Relaxed structures: PdSi

The crystal structure of PdSi at 3 GPa was changed from Pnma to CsCl type, wurtzite or NiAs type. The composition was held, and the atoms and the lattice relaxed at 3 GPa within each structure's symmetry.

PdSi (Pnma), at 3 GPa, relaxed in LDA (Quantum ESPRESSO):
{"group": "Pnma", "cell": {"a": 5.484, "b": 3.419, "c": 5.995}, "sites": [["Pd", "4c", 0.0057, 0.25, 0.8108], ["Si", "4c", 0.1762, 0.25, 0.4247]]}

PdSi (Pnma), at 3 GPa, relaxed in OFR2 (VASP):
{"group": "Pnma", "cell": {"a": 5.518, "b": 3.442, "c": 6.06}, "sites": [["Pd", "4c", 0.0046, 0.25, 0.8103], ["Si", "4c", 0.1755, 0.25, 0.4258]]}

PdSi (Pnma), at 3 GPa, relaxed in revTPSS (VASP):
{"group": "Pnma", "cell": {"a": 5.527, "b": 3.381, "c": 6.102}, "sites": [["Pd", "4c", 0.0074, 0.25, 0.8124], ["Si", "4c", 0.1729, 0.25, 0.4289]]}

PdSi (Pm-3m), at 3 GPa, relaxed in r2SCAN (VASP):
{"group": "Pm-3m", "cell": {"a": 3.023}, "sites": [["Pd", "1a", 0, 0, 0], ["Si", "1b", 0.5, 0.5, 0.5]]}

PdSi (Pm-3m), at 3 GPa, relaxed in PBEsol (VASP):
{"group": "Pm-3m", "cell": {"a": 3.01}, "sites": [["Pd", "1a", 0, 0, 0], ["Si", "1b", 0.5, 0.5, 0.5]]}

PdSi (Pm-3m), at 3 GPa, relaxed in LDA (Quantum ESPRESSO):
{"group": "Pm-3m", "cell": {"a": 2.992}, "sites": [["Pd", "1a", 0, 0, 0], ["Si", "1b", 0.5, 0.5, 0.5]]}

PdSi (Pm-3m), at 3 GPa, relaxed in OFR2 (VASP):
{"group": "Pm-3m", "cell": {"a": 3.014}, "sites": [["Pd", "1a", 0, 0, 0], ["Si", "1b", 0.5, 0.5, 0.5]]}

PdSi (P63/mmc), at 3 GPa, relaxed in r2SCAN (VASP):
{"group": "P6_3/mmc", "cell": {"a": 3.634, "c": 5.375}, "sites": [["Pd", "2a", 0, 0, 0], ["Si", "2c", "1/3", "2/3", 0.25]]}

PdSi (P63/mmc), at 3 GPa, relaxed in PBEsol (VASP):
{"group": "P6_3/mmc", "cell": {"a": 3.625, "c": 5.315}, "sites": [["Pd", "2a", 0, 0, 0], ["Si", "2c", "1/3", "2/3", 0.25]]}

PdSi (P63/mmc), at 3 GPa, relaxed in LDA (Quantum ESPRESSO):
{"group": "P6_3/mmc", "cell": {"a": 3.601, "c": 5.287}, "sites": [["Pd", "2a", 0, 0, 0], ["Si", "2c", "1/3", "2/3", 0.25]]}

PdSi (P63/mmc), at 3 GPa, relaxed in OFR2 (VASP):
{"group": "P6_3/mmc", "cell": {"a": 3.632, "c": 5.325}, "sites": [["Pd", "2a", 0, 0, 0], ["Si", "2c", "1/3", "2/3", 0.25]]}

PdSi (P63/mmc), at 3 GPa, relaxed in revTPSS (VASP):
{"group": "P6_3/mmc", "cell": {"a": 3.538, "c": 5.565}, "sites": [["Pd", "2a", 0, 0, 0], ["Si", "2c", "1/3", "2/3", 0.25]]}
